Relaxed structures: SrTe3

Hydrostatic pressure was applied to SrTe3. The atoms and the lattice relaxed at each pressure.

SrTe3 (P-421m), relaxed in LDA (VASP):
{"group": "P-42_1m", "cell": {"a": 7.699, "c": 4.105}, "sites": [["Sr", "2a", 0, 0, 0], ["Te", "2c", 0, 0.5, 0.9448], ["Te", "4e", 0.2037, 0.7037, 0.4917]]}

SrTe3 (P-421m), relaxed in GAM (VASP):
{"group": "P-42_1m", "cell": {"a": 8.134, "c": 4.495}, "sites": [["Sr", "2a", 0, 0, 0], ["Te", "2c", 0, 0.5, 0.8822], ["Te", "4e", 0.2028, 0.7028, 0.5421]]}

SrTe3 (P-421m), at 0.5 GPa, relaxed in HSE06 (VASP):
{"group": "P-42_1m", "cell": {"a": 7.833, "c": 4.254}, "sites": [["Sr", "2a", 0, 0, 0], ["Te", "2c", 0, 0.5, 0.8712], ["Te", "4e", 0.2055, 0.7055, 0.4946]]}

SrTe3 (P-421m), at 0.5 GPa, relaxed in PBEsol (GPAW):
{"group": "P-42_1m", "cell": {"a": 7.723, "c": 4.115}, "sites": [["Sr", "2a", 0, 0, 0], ["Te", "2c", 0, 0.5, 0.9426], ["Te", "4e", 0.2029, 0.7029, 0.4919]]}

SrTe3 (P-421m), at 0.5 GPa, relaxed in r2SCAN (VASP):
{"group": "P-42_1m", "cell": {"a": 7.886, "c": 4.264}, "sites": [["Sr", "2a", 0, 0, 0], ["Te", "2c", 0, 0.5, 0.8842], ["Te", "4e", 0.2044, 0.7044, 0.4966]]}

SrTe3 (P-421m), at 0.5 GPa, relaxed in LDA (VASP):
{"group": "P-42_1m", "cell": {"a": 7.667, "c": 4.09}, "sites": [["Sr", "2a", 0, 0, 0], ["Te", "2c", 0, 0.5, 0.9521], ["Te", "4e", 0.204, 0.704, 0.4933]]}

SrTe3 (P-421m), at 0.5 GPa, relaxed in GAM (VASP):
{"group": "P-42_1m", "cell": {"a": 8.079, "c": 4.439}, "sites": [["Sr", "2a", 0, 0, 0], ["Te", "2c", 0, 0.5, 0.8784], ["Te", "4e", 0.2035, 0.7035, 0.53]]}

SrTe3 (P-421m), at 1 GPa, relaxed in HSE06 (VASP):
{"group": "P-42_1m", "cell": {"a": 7.796, "c": 4.232}, "sites": [["Sr", "2a", 0, 0, 0], ["Te", "2c", 0, 0.5, 0.876], ["Te", "4e", 0.2058, 0.7058, 0.4954]]}

SrTe3 (P-421m), at 1 GPa, relaxed in PBEsol (GPAW):
{"group": "P-42_1m", "cell": {"a": 7.689, "c": 4.099}, "sites": [["Sr", "2a", 0, 0, 0], ["Te", "2c", 0, 0.5, 0.9501], ["Te", "4e", 0.2032, 0.7032, 0.4934]]}

SrTe3 (P-421m), at 1 GPa, relaxed in r2SCAN (VASP):
{"group": "P-42_1m", "cell": {"a": 7.85, "c": 4.24}, "sites": [["Sr", "2a", 0, 0, 0], ["Te", "2c", 0, 0.5, 0.8887], ["Te", "4e", 0.2049, 0.7049, 0.4961]]}

SrTe3 (P-421m), at 1 GPa, relaxed in LDA (VASP):
{"group": "P-42_1m", "cell": {"a": 7.637, "c": 4.077}, "sites": [["Sr", "2a", 0, 0, 0], ["Te", "2c", 0, 0.5, 0.958], ["Te", "4e", 0.2045, 0.7045, 0.4943]]}

SrTe3 (P-421m), at 1 GPa, relaxed in GAM (VASP):
{"group": "P-42_1m", "cell": {"a": 8.03, "c": 4.402}, "sites": [["Sr", "2a", 0, 0, 0], ["Te", "2c", 0, 0.5, 0.8796], ["Te", "4e", 0.2041, 0.7041, 0.5258]]}

SrTe3 (P-421m), at 2 GPa, relaxed in HSE06 (VASP):
{"group": "P-42_1m", "cell": {"a": 7.729, "c": 4.192}, "sites": [["Sr", "2a", 0, 0, 0], ["Te", "2c", 0, 0.5, 0.8841], ["Te", "4e", 0.2065, 0.7065, 0.4962]]}

SrTe3 (P-421m), at 2 GPa, relaxed in PBEsol (GPAW):
{"group": "P-42_1m", "cell": {"a": 7.629, "c": 4.073}, "sites": [["Sr", "2a", 0, 0, 0], ["Te", "2c", 0, 0.5, 0.9609], ["Te", "4e", 0.204, 0.704, 0.4953]]}

SrTe3 (P-421m), at 2 GPa, relaxed in r2SCAN (VASP):
{"group": "P-42_1m", "cell": {"a": 7.783, "c": 4.199}, "sites": [["Sr", "2a", 0, 0, 0], ["Te", "2c", 0, 0.5, 0.8987], ["Te", "4e", 0.2052, 0.7052, 0.4962]]}

SrTe3 (P-421m), at 2 GPa, relaxed in LDA (VASP):
{"group": "P-42_1m", "cell": {"a": 7.581, "c": 4.053}, "sites": [["Sr", "2a", 0, 0, 0], ["Te", "2c", 0, 0.5, 0.9669], ["Te", "4e", 0.2054, 0.7054, 0.4959]]}

SrTe3 (P-421m), at 2 GPa, relaxed in GAM (VASP):
{"group": "P-42_1m", "cell": {"a": 7.942, "c": 4.337}, "sites": [["Sr", "2a", 0, 0, 0], ["Te", "2c", 0, 0.5, 0.8832], ["Te", "4e", 0.2051, 0.7051, 0.5189]]}
